Relaxed structures: BaLaMn2S5

Hydrostatic pressure was applied to BaLaMn2S5. The atoms and the lattice relaxed at each pressure.

BaLaMn2S5 (P4/mmm), spin-polarized, relaxed in WC (GPAW):
{"group": "P4/mmm", "cell": {"a": 4.686, "c": 8.824}, "sites": [["Ba", "1a", 0, 0, 0], ["La", "1b", 0, 0, 0.5], ["Mn", "2h", 0.5, 0.5, 0.2619], ["S", "1c", 0.5, 0.5, 0], ["S", "4i", 0, 0.5, 0.2976]]}

BaLaMn2S5 (P4/mmm), at 2 GPa, spin-polarized, relaxed in PBEsol (VASP):
{"group": "P4/mmm", "cell": {"a": 4.637, "c": 8.611}, "sites": [["Ba", "1a", 0, 0, 0], ["La", "1b", 0, 0, 0.5], ["Mn", "2h", 0.5, 0.5, 0.2647], ["S", "1c", 0.5, 0.5, 0], ["S", "4i", 0, 0.5, 0.2944]]}

BaLaMn2S5 (P4/mmm), at 4 GPa, spin-polarized, relaxed in PBEsol (VASP):
{"group": "P4/mmm", "cell": {"a": 4.577, "c": 8.445}, "sites": [["Ba", "1a", 0, 0, 0], ["La", "1b", 0, 0, 0.5], ["Mn", "2h", 0.5, 0.5, 0.265], ["S", "1c", 0.5, 0.5, 0], ["S", "4i", 0, 0.5, 0.2902]]}

BaLaMn2S5 (P4/mmm), at 8 GPa, spin-polarized, relaxed in PBEsol (VASP):
{"group": "P4/mmm", "cell": {"a": 4.503, "c": 8.279}, "sites": [["Ba", "1a", 0, 0, 0], ["La", "1b", 0, 0, 0.5], ["Mn", "2h", 0.5, 0.5, 0.2653], ["S", "1c", 0.5, 0.5, 0], ["S", "4i", 0, 0.5, 0.2886]]}

BaLaMn2S5 (P4/mmm), at 8 GPa, spin-polarized, relaxed in WC (GPAW):
{"group": "P4/mmm", "cell": {"a": 4.52, "c": 8.302}, "sites": [["Ba", "1a", 0, 0, 0], ["La", "1b", 0, 0, 0.5], ["Mn", "2h", 0.5, 0.5, 0.2661], ["S", "1c", 0.5, 0.5, 0], ["S", "4i", 0, 0.5, 0.2893]]}
